Computed properties of Ir2PbGe (Pmc21)

This crystal was modelled from IrGe (Pnma) by replacing 50% of the Ge by Pb in an ordered pattern.

How was it computed?
The geometry is from r2SCAN (VASP, 500 eV cutoff) under symmetry constraints. Values from PBEsol (GPAW), the machine-learned potential PET-OMAD-S and LDA (VASP) follow a separate relaxation.

Computing times, on virtual CPUs of a shared Intel Xeon server
Method | k-points | One run
r2SCAN (VASP) | 7×11×6 | not given
r2SCAN (GPAW) | 7×11×6 | 4.6 min on 8 CPUs
PBEsol (GPAW) | 7×11×6 | 2.4 min on 8 CPUs
LDA (VASP) | 7×11×6 | not given
SCAN (VASP) | 7×11×6 | not given
r2SCAN-L (VASP) | 7×11×6 | not given
PET-OMAD-S | n/a | under 1 s on 1 CPU
One run is the wall time to compute the 8-atom cell from scratch, at fixed geometry with those k-points, plus any analysis of its bands, orbitals and charges, which differs between methods.

The density of states is a broadened average over interpolated bands, and can be 20% or more from the value at the Fermi level itself.

Where are the atoms?
The crystal is orthorhombic (Pmc21). Its primitive cell in JSON:
{"lattice_angstrom": [[5.6792, 0.0, 0.0], [0.0, 3.807, 0.0], [0.0, 0.0, 6.9255]], "species": ["Pb", "Pb", "Ge", "Ge", "Ir", "Ir", "Ir", "Ir"], "fractional": [[0.702, 0.25, 0.0883], [0.202, 0.25, 0.4117], [0.2723, 0.75, 0.8854], [0.7723, 0.75, 0.6146], [0.4864, 0.25, 0.7345], [0.5393, 0.75, 0.3276], [0.0393, 0.75, 0.1724], [0.9864, 0.25, 0.7655]]}

What does the calculation predict?
Method | Formation energy (eV/atom) | Volume per atom (Å³) | Bulk modulus (GPa) | Density of states within 0.4 eV of E_F (states/eV per atom)
r2SCAN | 0.049 | 18.72 | n/a | 0.48
PBEsol | 0.100 | 18.17 | n/a | 0.58
PET-OMAD-S | 0.088 | 18.08 | 146 | n/a
LDA | 0.080 | 18.08 | n/a | 0.53

It has no band gap in r2SCAN, and the states at the Fermi level are mainly Ir d.

What is known of its stability?
At 0 K, PET-OMAD-S finds no imaginary vibration in a supercell of 64 atoms. In r2SCAN it is unstable against its elements.